InCrO2 (C2/m)

The starting structure is a calculated one from the Alexandria database (agm002775068).

Method
r2SCAN: meta-GGA DFT (VASP), gave the structure
PBEsol: plane-wave DFT (VASP), relaxed for itself
PET-OMat-S: machine-learned potential, relaxed for itself

Computing times, on virtual CPUs of a shared Intel Xeon server
Method | k-points | One run
r2SCAN (VASP) | 13×8×13 | not given
r2SCAN (GPAW) | 13×8×13 | 62 min on 8 CPUs
PBEsol (VASP) | 13×8×13 | not given
MS-B86bl (VASP) | 13×8×13 | not given
HSE06 (VASP) | 7×4×7 | not given
PET-OMat-S | n/a | under 1 s on 1 CPU
PBEsol+DMFT (w2dynamics) | 16×16×6 | not given
One run is the wall time to compute the 8-atom cell from scratch, at fixed geometry with those k-points, plus any analysis of its bands, orbitals and charges, which differs between methods. DMFT's k-points and times are for primitive cells, which can have fewer atoms, and one run covers its bands and all the iterations of its loop.

The relaxed crystal lies within 0.1 Å of the higher symmetry R-3m. In a test of crystals so near a higher symmetry, about one in twenty had stopped over 1 meV per atom short of its minimum. r2SCAN often misses the gap of magnetic compounds like this one. The density of states is a broadened average over interpolated bands, and can be 20% or more from the value at the Fermi level itself. Bulk InCrO2 was computed with one antiparallel order, which can lower its symmetry. At its relaxed geometry under PBEsol, the parallel order ends about 55 meV per magnetic atom higher, and no other order was tried. A review of the runs doubts the band gap from PBEsol+DMFT (w2dynamics), as the k-points may have missed a band edge, or a crossing of bands.

Structure
The crystal is monoclinic (C2/m). Its 8-atom cell in extended XYZ format, in Å:
8
Lattice="0 0 3.0027 -5.1498 -0.0139 0 0.9021 -6.5386 1.5013" pbc="T T T"
O 0.01 -2.253 3.003
O -1.682 -4.292 3.003
O -2.565 -2.26 1.501
O -4.257 -4.299 1.501
Cr -0.836 -3.273 1.501
Cr -3.411 -3.28 3.003
In 0 0 0
In -2.575 -0.007 1.501

Properties
Formation energy (eV/atom): r2SCAN gives −1.884, PBEsol gives −1.580
Volume per atom (Å³): r2SCAN gives 12.64, PBEsol gives 12.42, PET-OMat-S gives 13.37
Bulk modulus (GPa): PET-OMat-S gives 130
Density of states within 0.4 eV of E_F (states/eV per atom): r2SCAN gives 0.05, PBEsol gives 0.29

It has no band gap in r2SCAN. Dynamical mean-field theory (PBEsol+DMFT in w2dynamics; U = 5.7 eV and J = 0.7 eV on Cr d; a static U of 8 eV on O p) describes the paramagnet at 600 K. Such results depend on U and J, and a gap is typically 0.6 eV off. The paramagnet is an insulator, whose states are 2% Cr d just below the gap and 9% just above. It has a gap of about 0.3 eV and unscreened d moments of up to 2.9 μB.

Stability
At 0 K, PET-OMat-S finds no imaginary vibration in a supercell of 32 atoms.